Crystal record: Ca3Gd2Al9 (R3m)

The starting structure is that of Ba2Ca3Al9 (R3m), with Ba replaced by Gd.

VASP relaxed the atoms and the lattice in PBE+U, with PBE PAW potentials (Al, Ca_pv, Gd), a 520 eV cutoff, Gaussian smearing of 0.1 eV, U = 6 eV on Gd f and 5×5×5 k-points along the computed cell's own vectors. The spins are collinear and spin–orbit coupling is left out, so no moment has an orbital part. An atom's moment is the part within a sphere round it, so the atoms' moments needn't add up to the cell's. In a test, a search of spin orders like the one below ended with antiparallel spins for three in four known antiferromagnets, and with parallel ones for seven in eight ferromagnets.

Computing times, on virtual CPUs of a shared Intel Xeon server
Method | k-points | Work | Runs | Total CPU time
PBE+U (VASP) | 5×5×5 | 1 cell of 28 atoms, relaxed | 7 | 19 h
A total includes any relaxation, mostly from another method's geometry, and further runs for band edges, spin states, other properties or references, whose cells and meshes can differ.

The PBE+U formation energy is against the pure elements, each relaxed by the same method, and has no fitted corrections. In a test on known compounds, such values lay typically 0.05 eV per atom from measured enthalpies, and over 0.18 in one case of ten. It doesn't show whether the crystal is stable against other compounds.

Property | Method and value
Net spin moment of the 28-atom cell | PBE+U gives 0.00 μB
Formation energy | PBE+U gives −0.338 eV/atom
Volume | PBE+U gives 22.08 Å³ per atom

In PBE+U the state given has antiparallel spins that cancel, and no gap or one of under 0.1 eV. Its spins started with sizes of 7 μB on Gd. The cell was doubled to hold this order. The crystal was first relaxed from a start with parallel spins, and two other patterns of signs were then tried at that geometry. The lower lay 2 meV per atom of Gd below the first state, so it was relaxed in its turn and is the one given. The first had parallel spins, with a net moment of 30.07 μB for this cell. So small a difference leaves the true order open. The relaxation kept the symmetry of the atoms and their starting spins. Any distortions of under 0.02 Å were then averaged out.

The crystal is trigonal (R3m). Its 28-atom cell in POSCAR format:
Ca3Gd2Al9
1.0
2.7979 4.8462 0
-2.7979 4.8462 0
-2.7979 -1.6154 22.7975
Al Ca Gd
18 6 4
Direct
0.8698 0.0651 0.8047
0.1305 0.4348 0.6957
0.7259 0.6371 0.6013
0.2384 0.1246 0.6013
0.2384 0.6371 0.6013
0.2739 0.863 0.8978
0.7608 0.3761 0.8978
0.7608 0.863 0.8978
0 0.5 0.4999
0.8698 0.5651 0.3047
0.1305 0.9348 0.1957
0.7259 0.1371 0.1013
0.2384 0.6246 0.1013
0.2384 0.1371 0.1013
0.2739 0.363 0.3978
0.7608 0.8761 0.3978
0.7608 0.363 0.3978
0 0 0.9999
0.6834 0.1583 0.5251
0.3166 0.3417 0.9749
0.7827 0.1087 0.674
0.6834 0.6583 0.0251
0.3166 0.8417 0.4749
0.7827 0.6087 0.174
0.5014 0.7493 0.7521
0.2174 0.3913 0.8261
0.5014 0.2493 0.2521
0.2174 0.8913 0.3261

Spin moments in μB, in the same order of atoms:
PBE+U: −0.02 −0.02 0.00 0.00 0.00 −0.01 −0.01 −0.01 0.00 0.02 0.02 0.00 0.00 0.00 0.01 0.01 0.01 0.00 0.00 0.00 0.02 0.00 0.00 −0.02 7.07 7.02 −7.07 −7.02